Relaxed structures: TiCu3O4

In TiCu3O4 at 1.5 GPa, every Ti atom was replaced by Zr, Sn or Hf. Each began in the structure of TiCu3O4, and the atoms and the lattice relaxed at 1.5 GPa within its symmetry.

TiCu3O4 (P2/m), at 1.5 GPa, spin-polarized, relaxed in WC (SIESTA):
{"group": "P2/m", "cell": {"a": 5.256, "b": 2.958, "c": 5.995, "beta": 107.29}, "sites": [["Cu", "1a", 0, 0, 0], ["Cu", "1e", 0.5, 0.5, 0], ["Cu", "1g", 0.5, 0, 0.5], ["O", "2m", 0.066, 0, 0.3125], ["O", "2n", 0.3846, 0.5, 0.6781], ["Ti", "1f", 0, 0.5, 0.5]]}

ZrCu3O4 (P2/m), at 1.5 GPa, spin-polarized, relaxed in r2SCAN (VASP):
{"group": "P2/m", "cell": {"a": 5.457, "b": 3.172, "c": 6.036, "beta": 106.4}, "sites": [["Cu", "1a", 0, 0, 0], ["Cu", "1e", 0.5, 0.5, 0], ["Cu", "1g", 0.5, 0, 0.5], ["O", "2m", 0.0741, 0, 0.3082], ["O", "2n", 0.3985, 0.5, 0.6788], ["Zr", "1f", 0, 0.5, 0.5]]}

ZrCu3O4 (P2/m), at 1.5 GPa, spin-polarized, relaxed in PBEsol (VASP):
{"group": "P2/m", "cell": {"a": 5.228, "b": 3.22, "c": 5.992, "beta": 105.11}, "sites": [["Cu", "1a", 0, 0, 0], ["Cu", "1e", 0.5, 0.5, 0], ["Cu", "1g", 0.5, 0, 0.5], ["O", "2m", 0.0916, 0, 0.311], ["O", "2n", 0.3984, 0.5, 0.6862], ["Zr", "1f", 0, 0.5, 0.5]]}

ZrCu3O4 (P2/m), at 1.5 GPa, spin-polarized, relaxed in WC (SIESTA):
{"group": "P2/m", "cell": {"a": 5.209, "b": 3.225, "c": 6.002, "beta": 104.28}, "sites": [["Cu", "1a", 0, 0, 0], ["Cu", "1e", 0.5, 0.5, 0], ["Cu", "1g", 0.5, 0, 0.5], ["O", "2m", 0.0952, 0, 0.3115], ["O", "2n", 0.3957, 0.5, 0.6866], ["Zr", "1f", 0, 0.5, 0.5]]}

SnCu3O4 (P2/m), at 1.5 GPa, spin-polarized, relaxed in r2SCAN (VASP):
{"group": "P2/m", "cell": {"a": 5.486, "b": 3.097, "c": 6.057, "beta": 107.67}, "sites": [["Cu", "1a", 0, 0, 0], ["Cu", "1e", 0.5, 0.5, 0], ["Cu", "1g", 0.5, 0, 0.5], ["O", "2m", 0.0779, 0, 0.3106], ["O", "2n", 0.3914, 0.5, 0.6754], ["Sn", "1f", 0, 0.5, 0.5]]}

SnCu3O4 (P2/m), at 1.5 GPa, spin-polarized, relaxed in PBEsol (VASP):
{"group": "P2/m", "cell": {"a": 5.333, "b": 3.166, "c": 6.035, "beta": 107.86}, "sites": [["Cu", "1a", 0, 0, 0], ["Cu", "1e", 0.5, 0.5, 0], ["Cu", "1g", 0.5, 0, 0.5], ["O", "2m", 0.0983, 0, 0.3152], ["O", "2n", 0.394, 0.5, 0.6821], ["Sn", "1f", 0, 0.5, 0.5]]}

SnCu3O4 (P2/m), at 1.5 GPa, spin-polarized, relaxed in WC (SIESTA):
{"group": "P2/m", "cell": {"a": 5.327, "b": 3.19, "c": 6.079, "beta": 108.31}, "sites": [["Cu", "1a", 0, 0, 0], ["Cu", "1e", 0.5, 0.5, 0], ["Cu", "1g", 0.5, 0, 0.5], ["O", "2m", 0.1018, 0, 0.3156], ["O", "2n", 0.3995, 0.5, 0.6828], ["Sn", "1f", 0, 0.5, 0.5]]}

HfCu3O4 (P2/m), at 1.5 GPa, spin-polarized, relaxed in r2SCAN (VASP):
{"group": "P2/m", "cell": {"a": 5.453, "b": 3.133, "c": 6.044, "beta": 107.1}, "sites": [["Cu", "1a", 0, 0, 0], ["Cu", "1e", 0.5, 0.5, 0], ["Cu", "1g", 0.5, 0, 0.5], ["Hf", "1f", 0, 0.5, 0.5], ["O", "2m", 0.0683, 0, 0.3086], ["O", "2n", 0.3958, 0.5, 0.6768]]}

HfCu3O4 (P2/m), at 1.5 GPa, spin-polarized, relaxed in PBEsol (VASP):
{"group": "P2/m", "cell": {"a": 5.258, "b": 3.172, "c": 5.996, "beta": 105.49}, "sites": [["Cu", "1a", 0, 0, 0], ["Cu", "1e", 0.5, 0.5, 0], ["Cu", "1g", 0.5, 0, 0.5], ["Hf", "1f", 0, 0.5, 0.5], ["O", "2m", 0.0843, 0, 0.3107], ["O", "2n", 0.3956, 0.5, 0.684]]}

HfCu3O4 (P2/m), at 1.5 GPa, spin-polarized, relaxed in WC (SIESTA):
{"group": "P2/m", "cell": {"a": 5.237, "b": 3.179, "c": 6.019, "beta": 105.1}, "sites": [["Cu", "1a", 0, 0, 0], ["Cu", "1e", 0.5, 0.5, 0], ["Cu", "1g", 0.5, 0, 0.5], ["Hf", "1f", 0, 0.5, 0.5], ["O", "2m", 0.0875, 0, 0.3116], ["O", "2n", 0.3945, 0.5, 0.6847]]}
